PbSc2TiO6 (R32)

This crystal was modelled from BaSc2TiO6 (R32; itself made from LaAlO3 by substitution) by replacing Ba by Pb.

How was it computed?
VASP relaxed the cell in r2SCAN, with PBE PAW potentials (O, Sc_sv, Ti_sv, Pb_d), a 520 eV cutoff, Gaussian smearing of 0.02 eV. That geometry also served for the hybrid HSE06 (VASP). A copy was also relaxed with PBE (VASP).

Computing times, on virtual CPUs of a shared server
Method | k-points | One run
r2SCAN (VASP) | 5×5×5 | not given
r2SCAN (GPAW) | 5×5×5 | 20 min on 6 CPUs
PBE (VASP) | 5×5×5 | not given
HSE06 (VASP) | 3×3×3 | not given
One run is the wall time to compute the 10-atom cell from scratch, at fixed geometry with those k-points, plus any analysis of its bands, orbitals and charges, which differs between methods.

A machine-learned potential finds that this structure, once disturbed, distorts and gains at least 141 meV per atom. The HSE06 k-mesh misses a band edge, which was reached by a step of 0.10 eV along the r2SCAN bands. Spin-orbit coupling is left out of the properties listed below, though the crystal holds Pb.

What does the calculation predict?
Property | Method and value
Band gap (eV) | r2SCAN gives 1.71, HSE06 gives 2.55, PBE gives 1.57
Formation energy (eV/atom) | r2SCAN gives −2.946, PBE gives −2.687
Volume per atom (Å³) | r2SCAN gives 12.82, PBE gives 13.15
Harmonic-mean electron mass (m_e) | r2SCAN gives 1.812, PBE gives 1.795
Harmonic-mean hole mass (m_e) | r2SCAN gives 4.90, PBE gives 5.48

In r2SCAN the gap is indirect; the valence edge is mainly O p; the conduction edge is mainly Ti d.

What is known of its stability?
At 0 K, the machine-learned potential MACE-MPA-0 finds it unstable, with imaginary vibration at the zone centre (down to 312i cm⁻¹).

Where are the atoms?
The crystal is trigonal, R32 (No. 155, hexagonal axes), with a = 5.584 Å, c = 14.240 Å. Its sites are O 9d (0, 0.3280, 0), 9e (0, 0.5744, 1/2); Sc 6c (0, 0, 0.2456); Ti 3a (0, 0, 0); Pb 3b (0, 0, 1/2).